Crystal record: MnInV2O8 (C2/m)

MnInV2O8 was derived from MnVO4 (Cmcm) by replacing 50% of the Mn by In in an ordered pattern.

GPAW relaxed the cell in LDA, with GPAW's LDA PAW data sets, plane waves to 800 eV, Gaussian smearing of 0.1 eV. That geometry also served for r2SCAN (VASP) and PBEsol (Quantum ESPRESSO). A copy was also relaxed with the machine-learned potential MACE-MPA-0.

Computing times, on virtual CPUs of a shared server
Method | k-points | One run
LDA (GPAW) | 6×6×5 | 6.3 min on 8 CPUs
PBEsol (Quantum ESPRESSO) | 6×6×5 | not given
r2SCAN (VASP) | 6×6×5 | not given
MACE-MPA-0 | n/a | under 1 s on 1 CPU
One run is the wall time to compute the 12-atom cell from scratch, at fixed geometry with those k-points, plus any analysis of its bands, orbitals and charges, which differs between methods.

The formation energy's elemental references include antiferromagnetic fcc Mn. The spins were started parallel, and another order may lie lower. A review of the runs doubts the spin moment per atom and band gap from r2SCAN (VASP), as the run may have ended in a false, metastable or unconverged electronic or spin state.

{"space_group": "C2/m (No. 12)", "abc_angstrom": [8.159, 5.581, 6.36], "angles": [90, 91.46, 90], "sites": [["O", "4i", 0.7429, 0, 0.0362], ["O", "8j", 0.0238, 0.2406, 0.2633], ["O", "4i", 0.2217, 0, 0.5432], ["V", "4i", 0.6424, 0, 0.2557], ["In", "2a", 0, 0, 0], ["Mn", "2c", 0, 0, 0.5]]}

Mn has 6 O at 1.82 to 2.03 Å; V has 4 O at 1.64 to 1.74 Å; In has 6 O at 2.12 to 2.15 Å.

Band gap (eV): LDA gives 0.00, r2SCAN gives 0.00, PBEsol gives 0.23
Formation energy (eV/atom): LDA gives −2.286
Spin moment per atom (μB): LDA gives 0.33, r2SCAN gives 0.20, PBEsol gives 0.33
Volume per atom (Å³): LDA gives 12.06, MACE-MPA-0 gives 13.52

It has no band gap in LDA.

At 0 K, MACE-MPA-0 finds it unstable, with imaginary vibration at the zone centre (down to 71i cm⁻¹).